Relaxed structures: Ca2SiO4

In Ca2SiO4 at 16 GPa, every Si atom was replaced by Ge or Sn. Each began in the structure of Ca2SiO4, and the atoms and the lattice relaxed at 16 GPa within its symmetry.

Ca2SiO4 (I4/mmm), at 16 GPa, relaxed in WC (Quantum ESPRESSO):
{"group": "I4/mmm", "cell": {"a": 3.471, "c": 11.337}, "sites": [["Ca", "4e", 0, 0, 0.3526], ["O", "4c", 0, 0.5, 0], ["O", "4e", 0, 0, 0.1585], ["Si", "2a", 0, 0, 0]]}

Ca2SiO4 (I4/mmm), at 16 GPa, relaxed in vdW-DF3-opt2 (Quantum ESPRESSO):
{"group": "I4/mmm", "cell": {"a": 3.477, "c": 11.383}, "sites": [["Ca", "4e", 0, 0, 0.3525], ["O", "4c", 0, 0.5, 0], ["O", "4e", 0, 0, 0.1585], ["Si", "2a", 0, 0, 0]]}

Ca2GeO4 (I4/mmm), at 16 GPa, relaxed in HSE06 (VASP):
{"group": "I4/mmm", "cell": {"a": 3.616, "c": 11.467}, "sites": [["Ca", "4e", 0, 0, 0.3534], ["Ge", "2a", 0, 0, 0], ["O", "4c", 0, 0.5, 0], ["O", "4e", 0, 0, 0.163]]}

Ca2GeO4 (I4/mmm), at 16 GPa, relaxed in PBEsol (VASP):
{"group": "I4/mmm", "cell": {"a": 3.617, "c": 11.409}, "sites": [["Ca", "4e", 0, 0, 0.3536], ["Ge", "2a", 0, 0, 0], ["O", "4c", 0, 0.5, 0], ["O", "4e", 0, 0, 0.1643]]}

Ca2GeO4 (I4/mmm), at 16 GPa, relaxed in r2SCAN (VASP):
{"group": "I4/mmm", "cell": {"a": 3.62, "c": 11.494}, "sites": [["Ca", "4e", 0, 0, 0.3535], ["Ge", "2a", 0, 0, 0], ["O", "4c", 0, 0.5, 0], ["O", "4e", 0, 0, 0.1632]]}

Ca2SnO4 (I4/mmm), at 16 GPa, relaxed in HSE06 (VASP):
{"group": "I4/mmm", "cell": {"a": 3.872, "c": 11.651}, "sites": [["Ca", "4e", 0, 0, 0.3534], ["O", "4c", 0, 0.5, 0], ["O", "4e", 0, 0, 0.1722], ["Sn", "2a", 0, 0, 0]]}

Ca2SnO4 (I4/mmm), at 16 GPa, relaxed in PBEsol (VASP):
{"group": "I4/mmm", "cell": {"a": 3.874, "c": 11.581}, "sites": [["Ca", "4e", 0, 0, 0.3541], ["O", "4c", 0, 0.5, 0], ["O", "4e", 0, 0, 0.1735], ["Sn", "2a", 0, 0, 0]]}

Ca2SnO4 (I4/mmm), at 16 GPa, relaxed in r2SCAN (VASP):
{"group": "I4/mmm", "cell": {"a": 3.875, "c": 11.681}, "sites": [["Ca", "4e", 0, 0, 0.3537], ["O", "4c", 0, 0.5, 0], ["O", "4e", 0, 0, 0.1724], ["Sn", "2a", 0, 0, 0]]}

Ca2SnO4 (I4/mmm), at 16 GPa, relaxed in WC (Quantum ESPRESSO):
{"group": "I4/mmm", "cell": {"a": 3.879, "c": 11.567}, "sites": [["Ca", "4e", 0, 0, 0.3542], ["O", "4c", 0, 0.5, 0], ["O", "4e", 0, 0, 0.1738], ["Sn", "2a", 0, 0, 0]]}

Ca2SnO4 (I4/mmm), at 16 GPa, relaxed in vdW-DF3-opt2 (Quantum ESPRESSO):
{"group": "I4/mmm", "cell": {"a": 3.884, "c": 11.618}, "sites": [["Ca", "4e", 0, 0, 0.3542], ["O", "4c", 0, 0.5, 0], ["O", "4e", 0, 0, 0.1737], ["Sn", "2a", 0, 0, 0]]}
